Relaxed structures: Fe2PtNi

The amount of Co in Fe2PtNi was varied, by putting it in place of one Ni atom in cells of 32 and 16 atoms. In each cell the atoms and the lattice relaxed.

Co substituting for Ni in Fe2PtNi (Cmmm), 12.5% Co, spin-polarized, relaxed in PBE (VASP):
{"group": "Fmmm", "cell": {"a": 10.437, "b": 10.626, "c": 14.755}, "sites": [["Co", "4b", 0, 0, 0.5], ["Fe", "32p", 0.1241, 0.1244, 0.3757], ["Fe", "32p", 0.1251, 0.125, 0.125], ["Ni", "4a", 0, 0, 0], ["Ni", "8d", 0.25, 0, 0.25], ["Ni", "8f", 0.25, 0.25, 0.25], ["Ni", "8h", 0, 0.2478, 0], ["Pt", "8c", 0, 0.25, 0.25], ["Pt", "8e", 0.25, 0.25, 0], ["Pt", "8g", 0.2483, 0, 0], ["Pt", "8i", 0, 0, 0.2497]]}

Co substituting for Ni in Fe2PtNi (Cmmm), 25% Co, spin-polarized, relaxed in PBE (VASP):
{"group": "Fmmm", "cell": {"a": 5.305, "b": 10.444, "c": 14.742}, "sites": [["Co", "4b", 0, 0, 0.5], ["Fe", "32p", 0.2487, 0.1242, 0.3757], ["Ni", "4a", 0, 0, 0], ["Ni", "8c", 0, 0.25, 0.25], ["Pt", "8h", 0, 0.2484, 0], ["Pt", "8i", 0, 0, 0.2492]]}
